Crystal record: InGa4NAs4 (Cm)

The starting structure is that of GaAs (F-43m), with 1/5 of the As replaced by N and 1/5 of the Ga replaced by In in one ordered arrangement.

r2SCAN: meta-GGA DFT (our DFT code), gave the structure
HSE06: hybrid DFT (our DFT code), at the r2SCAN geometry
PBEsol: plane-wave DFT (our DFT code), relaxed for itself

Computing times, on virtual CPUs of a shared AMD EPYC server
Method | k-points | One run
r2SCAN (our DFT code) | 7×7×7 | 3 min on 2 CPUs
r2SCAN (VASP) | 7×7×7 | not given
PBEsol (our DFT code) | 7×7×7 | 2.9 min on 1 CPU
r2SCAN+D3(BJ)-ATM (our DFT code) | 7×7×7 | 87 s on 2 CPUs
HSE06 (our DFT code) | 4×4×4 | 2.6 min on 2 CPUs
HISS+SOC (our DFT code) | 4×4×4 | 6.1 min on 8 CPUs
One run is the wall time to compute the 10-atom cell from scratch, at fixed geometry with those k-points, plus any analysis of its bands, orbitals and charges, which differs between methods. Semilocal runs correct the energies, forces and stresses of HSE06 (our DFT code) and HISS+SOC (our DFT code) for a coarse k-mesh, and a single run's time leaves them out.

The HSE06 k-mesh is coarse, which can put its gap about 0.1 eV off.

The crystal is monoclinic (Cm). Its primitive cell in JSON:
{"lattice_angstrom": [[0.0, -3.9145, 0.0], [-6.4365, 1.9573, 0.0606], [-1.6771, 1.9573, -8.2942]], "species": ["N", "Ga", "Ga", "Ga", "Ga", "As", "As", "As", "As", "In"], "fractional": [[0.8011, 0.6525, 0.9497], [0.9707, 0.9381, 0.0034], [0.2264, 0.6095, 0.8433], [0.6036, 0.8024, 0.4049], [0.7897, 0.4321, 0.1473], [0.5934, 0.0422, 0.1446], [0.0183, 0.2529, 0.7838], [0.1988, 0.8272, 0.5705], [0.3899, 0.4693, 0.3105], [0.408, 0.2238, 0.5921]]}

At 0 K, PBEsol finds no imaginary vibration at the zone centre.

Property | Method and value
Band gap (eV) | r2SCAN gives 0.00, HSE06 gives 0.18, PBEsol gives 0.00
Formation energy (eV/atom) | r2SCAN gives −0.310, PBEsol gives −0.193
Volume per atom (Å³) | r2SCAN gives 20.94, PBEsol gives 20.79
Bulk modulus (GPa) | PBEsol gives 74

It has no band gap in r2SCAN. The hybrid HISS+SOC in our DFT code disagrees on the band gap, giving 0.49 eV. Local-orbital optB88-vdW in the program CP2K has no result, as it failed a test of convergence.